AuGaSSe (Pmm2)

AuGaSSe was modelled from AuInSSe (Pmm2; itself made from FeSe by substitution) by replacing In by Ga.

How was it computed?
PBE+D3(BJ): plane-wave DFT (VASP), gave the structure

Computing times, on virtual CPUs of a shared server
Method | k-points | One run
PBE+D3(BJ) (VASP) | 9×9×8 | 3.2 min on 1 CPU
r2SCAN+rVV10 (VASP) | 9×9×8 | 13 min on 1 CPU
One run is the wall time to compute the 4-atom cell from scratch, at fixed geometry with those k-points, plus any analysis of its bands, orbitals and charges, which differs between methods.

A machine-learned potential finds that this structure, once disturbed, distorts and gains at least 219 meV per atom. The density of states is a broadened average over interpolated bands, and can be 20% or more from the value at the Fermi level itself. The formation energy's elemental references include the S8 molecule. The Fermi velocity is from interpolated bands, which at times puts it 10 to 20% too low.

What does the calculation predict?
Property | PBE+D3(BJ)
Formation energy (eV/atom) | −0.075
Volume per atom (Å³) | 20.47
Density of states at E_F (states/eV per atom) | 0.15
Mean Fermi velocity (10⁵ m/s) | 3.3

It has no band gap in PBE+D3(BJ), and the states at the Fermi level are mainly Se p, Au d and S p.

Where are the atoms?
data_AuGaSSe
_symmetry_space_group_name_H-M 'Pmm2'
_symmetry_Int_Tables_number 25
_cell_length_a 3.998
_cell_length_b 4.079
_cell_length_c 5.022
_cell_angle_alpha 90
_cell_angle_beta 90
_cell_angle_gamma 90
loop_
_atom_site_label
_atom_site_fract_x
_atom_site_fract_y
_atom_site_fract_z
S1 0 0.5 0.6904
Se1 0.5 0 0.3273
Ga1 0.5 0.5 0.9974
Au1 0 0 0.9849